Relaxed structures: ZrTi3Si4

One point defect at a time was put into ZrTi3Si4: Zr-on-Ti antisite (site 2 of 3); Ti vacancy (site 3 of 3). The perfect cell has 32 atoms. Its lattice was held, and the atoms relaxed.

A neutral Zr-on-Ti antisite (site 2 of 3) in ZrTi3Si4 (Pm), 32-atom cell, relaxed in PBEsol:
32
Lattice="-5.017 0 6.5655 5.0934 0 6.6236 -5.0552 7.3199 -0.0291" pbc="T T T"
Ti -4.407 5.493 1.138
Zr -1.863 3.659 2.129
Si -4.311 3.673 3.017
Si 0.75 0 3.055
Si -5.735 5.492 3.638
Si -0.68 1.828 3.667
Ti -3.146 1.828 4.439
Ti 1.906 1.833 4.482
Ti -3.149 5.487 4.453
Ti -0.608 0 5.437
Ti -5.676 3.644 5.399
Ti -0.621 3.676 5.428
Si -3.179 0 6.276
Si 1.777 0 6.304
Si -3.265 3.644 6.252
Si 1.79 3.676 6.281
Si -1.744 1.843 6.788
Si -6.799 5.477 6.759
Si -1.799 5.457 6.824
Si 3.256 1.863 6.853
Ti -4.369 1.827 7.733
Ti -4.378 5.47 7.721
Ti 0.677 1.85 7.75
Zr -1.811 0 8.712
Zr -1.824 3.661 8.723
Zr 3.245 0 8.75
Si 0.791 0 9.599
Si -4.273 3.647 9.611
Si -0.635 1.855 10.207
Si -5.69 5.465 10.178
Ti -3.108 5.492 11.033
Zr -0.561 0 12.041

A neutral Ti vacancy (site 3 of 3) in ZrTi3Si4 (Pm), 32-atom cell, relaxed in PBEsol:
31
Lattice="-5.017 0 6.5655 5.0934 0 6.6236 -5.0552 7.3199 -0.0291" pbc="T T T"
Ti -4.41 5.478 1.137
Zr -1.862 3.663 2.117
Si 0.737 0.034 2.991
Si -4.307 3.656 3.026
Si -0.687 1.83 3.648
Si -5.706 5.509 3.626
Ti -3.137 1.83 4.447
Ti 1.912 1.83 4.492
Ti -3.129 5.485 4.457
Ti -0.611 0.012 5.436
Ti -0.611 3.647 5.436
Ti -5.685 3.664 5.373
Si -3.295 0.046 6.339
Si 1.804 0.006 6.283
Si -3.295 3.614 6.339
Si 1.804 3.654 6.283
Si -6.824 5.503 6.743
Si -1.766 1.83 6.812
Si 3.313 1.83 6.813
Si -1.769 5.477 6.772
Ti 0.682 1.83 7.736
Ti -4.372 5.501 7.732
Zr -1.801 3.676 8.725
Zr -6.856 7.304 8.695
Zr -1.824 7.317 8.711
Si 0.787 0.004 9.649
Si -4.28 3.626 9.556
Si -5.667 5.471 10.221
Si -0.642 1.83 10.251
Ti -3.091 5.495 11.051
Ti -5.647 7.316 11.968
